Relaxed structures: NbW2

In NbW2, every W atom was replaced by Mo or Ta. Each began in the structure of NbW2, and the atoms and the lattice relaxed within its symmetry.

NbTa2 (P-3m1), held on the lattice of NbW2, relaxed in PBEsol (VASP):
{"group": "P-3m1", "cell": {"a": 4.509, "c": 2.757}, "sites": [["Nb", "1b", 0, 0, 0.5], ["Ta", "2d", "1/3", "2/3", 0.1845]]}
